Hf4ON (Cmmm)

This crystal was modelled from Hf4CN (Cmmm; itself made from Hf2N by substitution) by replacing C by O.

Our DFT code relaxed the cell in r2SCAN, with our DFT code's soft PAW datasets, plane waves to 500 eV, Gaussian smearing of 0.1 eV. A copy was also relaxed with PBEsol (our DFT code).

Computing times, on virtual CPUs of a shared Intel Xeon server
Method | k-points | One run
r2SCAN (our DFT code) | 7×7×12 | 2.1 min on 1 CPU
PBEsol (our DFT code) | 7×7×12 | 84 s on 1 CPU
mBEEF (VASP) | 7×7×12 | not given
rSCAN (VASP) | 7×7×12 | not given
HSE06 (our DFT code) | 6×6×10 | 94 s on 6 CPUs
HISS+SOC (our DFT code) | 6×6×10 | 5 min on 16 CPUs
One run is the wall time to compute the 6-atom cell from scratch, at fixed geometry with those k-points, plus any analysis of its bands, orbitals and charges, which differs between methods.

A machine-learned potential finds that this structure, once disturbed, distorts and gains at least 23 meV per atom. The plasma energy is the unscreened one, from the bands' slopes on the Fermi surface, which was sampled on a fine grid of its own, and not on the k-mesh. It is not the plasmon's energy, which is shifted by transitions between bands. Among metals that have been measured, Drude fits to optical data mostly come within 10% of such values for simple and noble metals. They are up to about 40% lower for transition metals and their compounds, and lower still for strongly correlated ones. The mean over directions is a root mean square. Spin-orbit coupling can matter with Hf: in tests on metals with 5d elements, it lowered the plasma energy by 5% typically and 17% at most. The product ρλ of resistivity and mean free path follows from the Fermi surface alone, which was sampled on a fine grid of its own, and not on the k-mesh. It assumes one mean free path λ for all electrons, and gives neither ρ nor λ by itself. The smaller it is, the less resistivity a thin film's or wire's surfaces add. As a guide to real films it is rough: among metals that have been measured, fits to resistivity against thickness match it for some, and are larger for most, at times tenfold. The mean over directions is a harmonic one. Spin-orbit coupling can matter with Hf: in tests on W and Pt, it raised ρλ by 10 to 25%.

Formation energy (eV/atom): r2SCAN gives −1.583, PBEsol gives −1.556
Volume per atom (Å³): r2SCAN gives 15.37, PBEsol gives 15.08
Drude plasma energy (mean over directions), in eV: r2SCAN gives 3.74, PBEsol gives 3.82
Resistivity times mean free path, ρλ (mean over directions), in 10⁻¹⁶ Ω m²: r2SCAN gives 17.7, PBEsol gives 16.4

It has no band gap in r2SCAN, and the states at the Fermi level are mainly Hf d. It has none in HSE06 or HISS+SOC either.

At 0 K, PBEsol finds it unstable, with imaginary vibration at the zone centre (down to 29i cm⁻¹).

The crystal is orthorhombic (Cmmm). Its primitive cell in extended XYZ format, in Å:
6
Lattice="3.7646 -3.7701 0 3.7646 3.7701 0 0 0 3.2481" pbc="T T T"
O 0 0 0
N 3.765 0 1.624
Hf 3.765 -1.544 0
Hf 3.765 1.544 0
Hf 5.931 0 1.624
Hf 1.598 0 1.624